Relaxed structures: Sc4AlN5

In Sc4AlN5, one N atom in 20 (site 3 of 3) was replaced by C or Si. All runs used one cell of 40 atoms, in which the atoms and the lattice relaxed.

Si substituting for N (site 3 of 3) in Sc4AlN5 (R-3m), 1 in 20, relaxed in PBEsol (Quantum ESPRESSO):
{"group": "R-3m", "cell": {"a": 6.26, "c": 38.603}, "sites": [["Al", "3b", 0, 0, 0.5], ["Al", "9d", 0, 0.5, 0.5], ["N", "6c", 0, 0, 0.1956], ["N", "6c", 0, 0, 0.4045], ["N", "9e", 0, 0.5, 0], ["N", "18h", 0.0005, 0.5002, 0.8042], ["N", "18h", 0.0028, 0.5014, 0.4036], ["Sc", "6c", 0, 0, 0.1036], ["Sc", "6c", 0, 0, 0.3], ["Sc", "18h", 0.0043, 0.5022, 0.8956], ["Sc", "18h", 0.0173, 0.5087, 0.2948], ["Si", "3a", 0, 0, 0]]}
